Relaxed structures: Mg2CdZnSe4

In Mg2CdZnSe4, every Se atom was replaced by S or Te. Each began in the structure of Mg2CdZnSe4, and the atoms and the lattice relaxed within its symmetry.

Mg2CdZnSe4 (P3m1), relaxed in BLYP+D3(BJ) (SIESTA):
{"group": "P3m1", "cell": {"a": 4.171, "c": 13.675}, "sites": [["Cd", "1c", "2/3", "1/3", 0.7505], ["Mg", "1b", "1/3", "2/3", 0.0041], ["Mg", "1c", "2/3", "1/3", 0.2523], ["Se", "1b", "1/3", "2/3", 0.191], ["Se", "1b", "1/3", "2/3", 0.6752], ["Se", "1c", "2/3", "1/3", 0.4397], ["Se", "1c", "2/3", "1/3", 0.9443], ["Zn", "1b", "1/3", "2/3", 0.4946]]}

Mg2CdZnS4 (P3m1), relaxed in PBEsol (VASP):
{"group": "P3m1", "cell": {"a": 3.978, "c": 12.981}, "sites": [["Cd", "1c", "2/3", "1/3", 0.748], ["Mg", "1b", "1/3", "2/3", 0.0034], ["Mg", "1c", "2/3", "1/3", 0.254], ["S", "1b", "1/3", "2/3", 0.1917], ["S", "1b", "1/3", "2/3", 0.6743], ["S", "1c", "2/3", "1/3", 0.4431], ["S", "1c", "2/3", "1/3", 0.942], ["Zn", "1b", "1/3", "2/3", 0.4952]]}

Mg2CdZnTe4 (P3m1), relaxed in PBEsol (VASP):
{"group": "P3m1", "cell": {"a": 4.488, "c": 14.778}, "sites": [["Cd", "1c", "2/3", "1/3", 0.7466], ["Mg", "1b", "1/3", "2/3", 0.0014], ["Mg", "1c", "2/3", "1/3", 0.256], ["Te", "1b", "1/3", "2/3", 0.19], ["Te", "1b", "1/3", "2/3", 0.6773], ["Te", "1c", "2/3", "1/3", 0.4455], ["Te", "1c", "2/3", "1/3", 0.9363], ["Zn", "1b", "1/3", "2/3", 0.4986]]}

Mg2CdZnTe4 (P3m1), relaxed in BLYP+D3(BJ) (SIESTA):
{"group": "P3m1", "cell": {"a": 4.486, "c": 14.766}, "sites": [["Cd", "1c", "2/3", "1/3", 0.7496], ["Mg", "1b", "1/3", "2/3", 0.0029], ["Mg", "1c", "2/3", "1/3", 0.2538], ["Te", "1b", "1/3", "2/3", 0.1902], ["Te", "1b", "1/3", "2/3", 0.677], ["Te", "1c", "2/3", "1/3", 0.4416], ["Te", "1c", "2/3", "1/3", 0.9405], ["Zn", "1b", "1/3", "2/3", 0.4961]]}

Mg2CdZnS4 (P3m1), held on the lattice of Mg2CdZnSe4, relaxed in PBEsol (VASP):
{"group": "P3m1", "cell": {"a": 4.171, "c": 13.65}, "sites": [["Cd", "1c", "2/3", "1/3", 0.7458], ["Mg", "1b", "1/3", "2/3", 0.002], ["Mg", "1c", "2/3", "1/3", 0.254], ["S", "1b", "1/3", "2/3", 0.191], ["S", "1b", "1/3", "2/3", 0.6761], ["S", "1c", "2/3", "1/3", 0.4439], ["S", "1c", "2/3", "1/3", 0.9399], ["Zn", "1b", "1/3", "2/3", 0.4989]]}
